Relaxed structures: Fe4CoNi7

One point defect at a time was put into Fe4CoNi7: Ni vacancy (site 3 of 4); Fe-on-Ni antisite (site 4 of 4). The perfect cell has 24 atoms. Its lattice was held, and the atoms relaxed.

Fe4CoNi7 (P-1), spin-polarized, relaxed in r2SCAN:
{"group": "P-1", "cell": {"a": 4.357, "b": 4.972, "c": 6.546, "alpha": 100.38, "beta": 108.37, "gamma": 90.48}, "sites": [["Co", "1a", 0, 0, 0], ["Fe", "2i", 0.18, 0.4236, 0.6718], ["Fe", "2i", 0.3218, 0.8397, 0.3288], ["Ni", "1c", 0, 0.5, 0], ["Ni", "2i", 0.1692, 0.917, 0.6639], ["Ni", "2i", 0.3274, 0.3364, 0.3348], ["Ni", "2i", 0.4972, 0.2468, 0.9984]]}

Fe4CoNi7 (P-1), spin-polarized, relaxed in PBEsol:
{"group": "P-1", "cell": {"a": 4.286, "b": 4.941, "c": 6.525, "alpha": 100.52, "beta": 109.07, "gamma": 90.26}, "sites": [["Co", "1a", 0, 0, 0], ["Fe", "2i", 0.1755, 0.4212, 0.6704], ["Fe", "2i", 0.326, 0.8385, 0.3299], ["Ni", "1c", 0, 0.5, 0], ["Ni", "2i", 0.1667, 0.9166, 0.6645], ["Ni", "2i", 0.3287, 0.3361, 0.3345], ["Ni", "2i", 0.4988, 0.2479, 0.9991]]}

A neutral Ni vacancy (site 3 of 4) in Fe4CoNi7 (P-1), 24-atom cell, spin-polarized, relaxed in r2SCAN:
23
Lattice="-4.3247 -4.9631 -0.0386 2.2408 -1.2042 6.1146 -4.3881 4.98 -0.0336" pbc="T T T"
Ni -4.348 -2.477 -0.011
Ni -6.518 -1.212 -0.039
Ni -2.171 -1.235 -0.002
Co -4.352 0.006 -0.029
Ni -6.571 1.222 -0.028
Fe -5.835 -2.512 1.948
Fe -1.495 -2.538 1.983
Fe -3.652 -1.214 1.989
Ni -5.802 0.006 2.005
Ni -1.449 0.021 2.015
Ni -3.66 1.285 2.012
Fe -3.681 3.85 1.975
Ni -2.809 -2.47 4.024
Ni -5.013 -1.226 4.004
Ni -0.654 -1.181 4.012
Ni -2.856 2.512 4.034
Fe -2.772 -4.964 4.06
Fe -2.827 0.008 4.084
Fe -5.008 1.308 4.065
Fe -0.622 1.291 4.051
Co -2.083 -6.135 6.073
Ni 0.047 0.027 6.08
Ni -2.131 1.308 6.077

A neutral Ni vacancy (site 3 of 4) in Fe4CoNi7 (P-1), 24-atom cell, spin-polarized, relaxed in PBEsol:
23
Lattice="-4.2644 -4.9408 0.0011 2.1536 -1.1985 6.0501 -4.3085 4.9416 -0.0027" pbc="T T T"
Ni -4.281 -2.479 0.037
Ni -6.425 -1.221 0
Ni -2.142 -1.241 0.013
Co -4.285 -0.004 0.007
Ni -6.462 1.215 0.026
Fe -5.742 -2.486 1.992
Fe -1.458 -2.502 1.99
Fe -3.591 -1.224 2.011
Ni -5.716 0.001 2.029
Ni -1.424 0.02 2.012
Ni -3.601 1.266 2.026
Fe -3.611 3.822 1.993
Ni -2.816 -2.461 4.019
Ni -4.981 -1.221 4.016
Ni -0.698 -1.202 4.006
Fe -0.647 1.269 4.002
Ni -2.843 2.487 4.03
Fe -2.801 -4.939 4.052
Fe -2.828 0.008 4.071
Fe -4.993 1.274 4.055
Co -2.115 -6.118 6.044
Ni 0.006 0.023 6.038
Ni -2.132 1.278 6.04

A neutral Fe-on-Ni antisite (site 4 of 4) in Fe4CoNi7 (P-1), 24-atom cell, spin-polarized, relaxed in r2SCAN:
24
Lattice="-4.3247 -4.9631 -0.0386 2.2408 -1.2042 6.1146 -4.3881 4.98 -0.0336" pbc="T T T"
Ni -4.359 -2.464 -0.028
Ni -6.534 -1.223 -0.043
Ni -2.159 -1.24 -0.011
Co -4.382 -0.007 -0.033
Fe -2.242 1.202 -0.013
Ni -3.612 -3.697 1.986
Fe -5.806 -2.462 1.994
Fe -1.457 -2.505 1.986
Fe -3.623 -1.171 1.97
Ni -5.801 0.024 2.006
Ni -1.441 0.025 2.025
Ni -3.64 1.286 2.025
Fe -3.681 3.787 1.967
Fe -2.793 -4.969 4.049
Ni -2.826 -2.474 4.021
Ni -5.003 -1.195 4.009
Ni -0.675 -1.235 4.039
Ni -2.862 2.516 4.048
Fe -2.806 0.004 4.074
Fe -5.013 1.303 4.072
Fe -0.639 1.309 4.06
Co -6.467 -1.183 6.016
Ni -4.314 0.043 6.059
Ni -2.126 1.292 6.078

A neutral Fe-on-Ni antisite (site 4 of 4) in Fe4CoNi7 (P-1), 24-atom cell, spin-polarized, relaxed in PBEsol:
24
Lattice="-4.2644 -4.9408 0.0011 2.1536 -1.1985 6.0501 -4.3085 4.9416 -0.0027" pbc="T T T"
Ni -4.293 -2.464 0.008
Ni -6.437 -1.236 0.012
Ni -2.139 -1.232 0.012
Co -4.301 -0.01 0.003
Ni -3.571 -3.686 2.008
Fe -5.723 -2.463 2.029
Fe -1.438 -2.482 1.993
Fe -3.579 -1.189 1.992
Ni -5.713 0.011 2.03
Ni -1.426 0.018 2.02
Ni -3.59 1.26 2.025
Fe -3.617 3.744 1.989
Fe -2.804 -4.942 4.036
Ni -2.818 -2.461 4.024
Ni -4.972 -1.2 4.026
Ni -0.705 -1.216 4.025
Fe -0.674 1.287 4.034
Ni -2.844 2.489 4.032
Fe -2.814 -0.001 4.056
Fe -4.975 1.279 4.066
Co -2.115 -6.129 6.029
Ni -4.284 0.03 6.047
Fe -0.034 0.008 6.044
Ni -2.14 1.269 6.045
